Relaxed structures: HfSiO4

In HfSiO4, one Hf atom in 8 was replaced by K, Re or Au. All runs used one cell of 48 atoms, in which the atoms and the lattice relaxed.

K substituting for Hf in HfSiO4 (I41/amd), 1 in 8, spin-polarized, relaxed in PBEsol:
{"group": "C2", "cell": {"a": 15.303, "b": 9.422, "c": 9.422, "beta": 128.0}, "sites": [["Hf", "2a", 0, 0.1261, 0], ["Hf", "4c", 0.1254, 0.8743, 0.8735], ["Hf", "4c", 0.1256, 0.3782, 0.3776], ["Hf", "4c", 0.25, 0.6263, 0.25], ["K", "2b", 0, 0.626, 0.5], ["O", "4c", 0.0281, 0.4512, 0.7034], ["O", "4c", 0.0282, 0.8012, 0.3533], ["O", "4c", 0.0446, 0.9774, 0.1935], ["O", "4c", 0.0449, 0.2749, 0.8962], ["O", "4c", 0.0913, 0.7201, 0.0023], ["O", "4c", 0.0913, 0.0374, 0.6853], ["O", "4c", 0.0914, 0.2153, 0.4975], ["O", "4c", 0.0914, 0.5322, 0.1803], ["O", "4c", 0.1555, 0.22, 0.2493], ["O", "4c", 0.1555, 0.0325, 0.0618], ["O", "4c", 0.1808, 0.7269, 0.7814], ["O", "4c", 0.1809, 0.5256, 0.5803], ["O", "4c", 0.2163, 0.7797, 0.3771], ["O", "4c", 0.2163, 0.9655, 0.5628], ["O", "4c", 0.2164, 0.2871, 0.8698], ["O", "4c", 0.2164, 0.4728, 0.0556], ["Si", "2a", 0, 0.6262, 0], ["Si", "2b", 0, 0.1263, 0.5], ["Si", "4c", 0.1279, 0.8812, 0.3729], ["Si", "4c", 0.1281, 0.3712, 0.8831], ["Si", "4c", 0.245, 0.1263, 0.245]]}

Re substituting for Hf in HfSiO4 (I41/amd), 1 in 8, spin-polarized, relaxed in PBEsol (doubtful: the result may have an error that comes from the set-up or the analysis):
48
Lattice="6.6115 0 -5.9985 0.0266 6.5397 -5.9694 6.5583 0 5.9403" pbc="T T T"
O 6.613 5.395 -10.073
Si 6.606 3.272 -7.538
Hf 9.902 6.536 -7.505
O 9.752 4.509 -7.055
O 3.345 4.473 -7.049
O 6.584 2.075 -6.421
O 6.584 4.469 -6.421
Si 3.404 3.272 -5.929
O 11.117 6.538 -5.613
O 2.152 3.272 -4.882
O 4.61 3.272 -4.809
O 8.749 3.272 -4.844
Re 6.752 3.272 -4.695
Si 9.901 6.538 -4.52
O 6.614 1.308 -4.149
O 6.614 5.236 -4.149
O 3.297 1.2 -3.393
O 9.906 1.22 -3.428
O 3.297 5.344 -3.393
O 9.906 5.324 -3.428
Si 6.591 0.092 -3.035
Hf 3.304 3.272 -2.972
Hf 9.878 3.272 -2.996
Si 6.591 6.452 -3.035
O 7.657 3.272 -2.727
O 11.951 3.272 -2.664
O 1.2 3.272 -2.615
O 5.131 3.272 -2.227
O 5.38 0.07 -1.935
O 7.802 0.053 -1.947
O 5.38 6.474 -1.935
O 7.802 6.491 -1.947
Hf 3.291 0.008 -1.506
Si 6.54 3.272 -1.52
O 3.141 2.036 -1.057
O 9.904 2.071 -1.108
O 6.683 2.07 -0.41
O 6.683 4.475 -0.41
Hf 6.588 0.032 -0.043
Si 3.293 3.272 -0.017
Hf 6.588 6.513 -0.043
O 2.064 0 0.406
O 4.505 0.006 0.386
O 8.649 0.004 0.377
O 4.538 3.272 1.028
Hf 6.612 3.272 1.447
Si 3.289 0.006 1.479
O 6.56 1.149 1.866

Au substituting for Hf in HfSiO4 (I41/amd), 1 in 8, spin-polarized, relaxed in PBEsol:
{"group": "I-42m", "cell": {"a": 9.263, "c": 12.047}, "sites": [["Au", "2b", 0, 0, 0.5], ["Hf", "2a", 0, 0, 0], ["Hf", "4d", 0, 0.5, 0.25], ["Hf", "8i", 0.2491, 0.2491, 0.1289], ["O", "8i", 0.0917, 0.0917, 0.1514], ["O", "8i", 0.0996, 0.0996, 0.6783], ["O", "8i", 0.1543, 0.1543, 0.479], ["O", "8i", 0.1632, 0.1632, 0.9646], ["O", "16j", 0.0908, 0.4062, 0.0916], ["O", "16j", 0.1459, 0.3316, 0.2874], ["Si", "4c", 0, 0.5, 0], ["Si", "4e", 0, 0, 0.2432], ["Si", "8i", 0.2419, 0.2419, 0.3775]]}
